Orthorhombic ZnGeCS from first principles

The starting structure is that of ZnSnP2 (I-42d), with Sn replaced by Ge and P replaced by equal parts of C and S in one ordered arrangement.

The geometry is from PBEsol (VASP, 520 eV cutoff) under symmetry constraints. Values from the machine-learned potential PET-MAD-S 1.6 follow a separate relaxation.

Computing times, on virtual CPUs of a shared server
Method | k-points | One run
PBEsol (VASP) | 11×11×11 | 3.7 min on 4 CPUs
PET-MAD-S 1.6 | n/a | under 1 s on 1 CPU
One run is the wall time to compute the 8-atom cell from scratch, at fixed geometry with those k-points, plus any analysis of its bands, orbitals and charges, which differs between methods.

The formation energy's elemental references include diamond-cubic C and the S8 molecule.

Property | PBEsol | PET-MAD-S 1.6
Band gap (eV) | 0.48 | n/a
Formation energy (eV/atom) | 0.105 | 0.006
Volume per atom (Å³) | 15.40 | 15.50
Bulk modulus (GPa) | n/a | 110
Harmonic-mean electron mass (m_e) | 0.406 | n/a
Harmonic-mean hole mass (m_e) | 0.27 | n/a

In PBEsol the gap is indirect; the valence edge is mainly C p and S p.

At 0 K, PET-MAD-S 1.6 finds no imaginary vibration in a supercell of 64 atoms. In PBEsol it is unstable against its elements.

The crystal is orthorhombic (I212121). Its primitive cell in extended XYZ format, in Å:
8
Lattice="-2.4909 -2.4349 5.0772 2.4909 2.4349 5.0772 -2.4909 2.4349 -5.0772" pbc="T T T"
C -1.133 2.435 2.539
C -1.358 2.435 -2.539
S -1.245 0.027 0
S -1.245 -0.027 5.077
Zn 0 1.217 6.709
Zn -2.491 1.217 3.445
Ge 0 1.217 1.557
Ge -2.491 1.217 -1.557

Zn has 2 C at 2.04 and 2 S at 2.40 Å; Ge has 2 C at 1.93 and 2 S at 2.32 Å.